Relaxed structures: TaNbAsP

Films of TaNbAsP with (010) faces were cut to different thicknesses. Each has the bulk's composition, and bare surfaces. Indices refer to the conventional cell of the ordered crystal (Imm2). The in-plane lattice was held at the bulk's, and all atoms relaxed.

The (010) surface of TaNbAsP (Imm2), 3.4 Å film, relaxed in PBE (GPAW):
8
Lattice="11.6096 0 0 0 3.3908 0 0 0 14.7082" pbc="T T F"
As 4.642 1.695 4.966
Ta 5.772 0 6.621
Nb 3.377 1.695 7.136
P 7.508 1.695 7.17
P 1.703 0 7.538
Nb 9.182 0 7.572
Ta 11.577 1.695 8.087
As 10.447 0 9.742

The (010) surface of TaNbAsP (Imm2), 5.1 Å film, relaxed in PBE (GPAW):
12
Lattice="11.6096 0 0 0 3.3908 0 0 0 16.4165" pbc="T T F"
P 1.791 0 6.54
As 4.811 1.695 6.497
Nb 8.817 0 6.595
Ta 0.006 1.695 6.57
Ta 5.909 0 8.208
As 10.683 0 8.208
Nb 2.782 1.695 8.208
P 7.872 1.695 8.208
Nb 8.817 0 9.821
Ta 0.006 1.695 9.846
P 1.791 0 9.877
As 4.811 1.695 9.919

The (010) surface of TaNbAsP (Imm2), 6.8 Å film, relaxed in PBE (GPAW):
16
Lattice="11.6096 0 0 0 3.3908 0 0 0 18.1247" pbc="T T F"
As 4.776 1.695 6.24
P 1.661 0 6.51
Nb 8.953 0 6.769
Ta 11.483 1.695 6.752
Ta 5.95 0 7.94
Nb 2.815 1.695 8.001
P 7.873 1.695 8.239
As 10.7 0 8.545
As 4.895 1.695 9.579
P 2.068 0 9.886
Nb 8.62 0 10.124
Ta 0.145 1.695 10.185
Ta 5.678 0 11.373
Nb 3.148 1.695 11.355
P 7.466 1.695 11.615
As 10.581 0 11.885

The (010) surface of TaNbAsP (Imm2), 8.5 Å film, relaxed in PBE (GPAW):
20
Lattice="11.6096 0 0 0 3.3908 0 0 0 19.8329" pbc="T T F"
As 4.819 1.695 6.366
P 1.73 0 6.574
Nb 8.86 0 6.638
Ta 11.532 1.695 6.604
Nb 2.87 1.695 8.119
Ta 5.845 0 8.159
P 7.775 1.695 8.157
As 10.665 0 8.333
P 2.061 0 9.916
Nb 8.616 0 9.916
Ta 0.194 1.695 9.916
As 4.853 1.695 9.916
As 10.665 0 11.5
Ta 5.845 0 11.674
Nb 2.87 1.695 11.714
P 7.775 1.695 11.676
Nb 8.86 0 13.195
Ta 11.532 1.695 13.229
P 1.73 0 13.259
As 4.819 1.695 13.466
